Crystal record: CuPbAl2S5 (P3m1)

CuPbAl2S5 was modelled from CuGeAl2Te5 (P3m1; itself made from Ge2Sb2Te5 by substitution) by replacing Te by S, then replacing Ge by Pb.

How was it computed?
Quantum ESPRESSO relaxed the cell in rev-vdW-DF2, with GBRV 1.5 ultrasoft PBE pseudopotentials, cutoffs of 60 Ry for the orbitals and 480 Ry for the density, and Gaussian smearing of 0.1 eV.

Computing times, on virtual CPUs of a shared server
Method | k-points | One run
rev-vdW-DF2 (Quantum ESPRESSO) | 10×10×2 | 6.9 min on 8 CPUs
LAK (VASP) | 10×10×2 | not given
One run is the wall time to compute the 9-atom cell from scratch, at fixed geometry with those k-points, plus any analysis of its bands, orbitals and charges, which differs between methods.

A machine-learned potential finds that this structure, once disturbed, distorts and gains at least 38 meV per atom. The density of states is a broadened average over interpolated bands, and can be 20% or more from the value at the Fermi level itself. The formation energy's elemental references include the S8 molecule.

Where are the atoms?
The crystal is trigonal (P3m1). Its primitive cell in extended XYZ format, in Å:
9
Lattice="3.5741 0 0 -1.787 3.0952 0 0 0 15.2687" pbc="T T T"
Al 0 0 10.123
Al 0 0 4.902
Cu 1.787 1.032 1.867
Pb 0 2.063 13.785
S 0 0 0.526
S 1.787 1.032 11.652
S 0 2.063 3.223
S 0 2.063 8.995
S 1.787 1.032 6.003

What does the calculation predict?
Formation energy (eV/atom): rev-vdW-DF2 gives −0.754
Volume per atom (Å³): rev-vdW-DF2 gives 18.77
Density of states at E_F (states/eV per atom): rev-vdW-DF2 gives 0.49

It has no band gap in rev-vdW-DF2, and the states at the Fermi level are mainly S p and Cu d.